Computed properties of BaAu2SiS2Se2 (P21212)

This crystal was derived from SrAu2GeS2Se2 (C2) by rearranging the S and Se atoms into a pattern of space group P21212, then replacing Sr by Ba, then replacing Ge by Si.

Method
r2SCAN: meta-GGA DFT (VASP), gave the structure
HSE06: hybrid DFT (VASP), relaxed for itself
PBEsol: plane-wave DFT (VASP), relaxed for itself

Computing times, on virtual CPUs of a shared Intel Xeon server
Method | k-points | One run
r2SCAN (VASP) | 4×3×4 | 4.2 min on 8 CPUs
PBEsol (VASP) | 4×3×4 | 3.7 min on 4 CPUs
HSE06 (VASP) | 2×2×2 | 7.2 min on 16 CPUs
DD-r2SCANH (VASP) | 2×2×2 | 7 min on 8 CPUs
One run is the wall time to compute the 16-atom cell from scratch, at fixed geometry with those k-points, plus any analysis of its bands, orbitals and charges, which differs between methods. One run of DD-r2SCANH (VASP) leaves out the run for its permittivity. Semilocal runs correct the energies, forces and stresses of HSE06 (VASP) for a coarse k-mesh, and a single run's time leaves them out.

The formation energy's elemental references include the S8 molecule. Optical values are for the mean permittivity over polarisations, from direct transitions, broadened by 0.1 eV or more, and lack excitons, local fields and phonons. They have a k-mesh of their own (6×4×6), which can leave them a few per cent off. For HSE06 they come from its own bands, often on a coarser mesh. The onset of absorption is not the band gap. In tests on known crystals, it was typically 23% too low in PBEsol and 8% too low in r2SCAN, but 9% too high with the hybrid HSE06. The HSE06 k-mesh is coarse, which can put its gap about 0.1 eV off.

Structure
data_BaAu2SiS2Se2
_symmetry_space_group_name_H-M 'P21212'
_symmetry_Int_Tables_number 18
_cell_length_a 7.979
_cell_length_b 8.183
_cell_length_c 6.433
_cell_angle_alpha 90
_cell_angle_beta 90
_cell_angle_gamma 90
loop_
_atom_site_label
_atom_site_fract_x
_atom_site_fract_y
_atom_site_fract_z
S1 0.1594 0.3454 0.5627
Se1 0.3279 0.1627 0.055
Si1 0.5 0 0.254
Ba1 0 0 0.7244
Au1 0.0012 0.3219 0.2587

Properties
Property | Method and value
Band gap (eV) | r2SCAN gives 1.27, HSE06 gives 1.84, PBEsol gives 0.67
Formation energy (eV/atom) | r2SCAN gives −0.940, HSE06 gives −0.911, PBEsol gives −0.796
Volume per atom (Å³) | r2SCAN gives 26.25, HSE06 gives 26.57, PBEsol gives 24.90
Onset of strong absorption (10 per μm), in eV | r2SCAN gives 2.90, HSE06 gives 3.53, PBEsol gives 2.38

In r2SCAN the gap is direct in this ordered cell; the valence edge is mainly Au d and Au s.

Stability
At 0 K, the machine-learned potential MACE-MPA-0 finds a vibration that is very soft or unstable.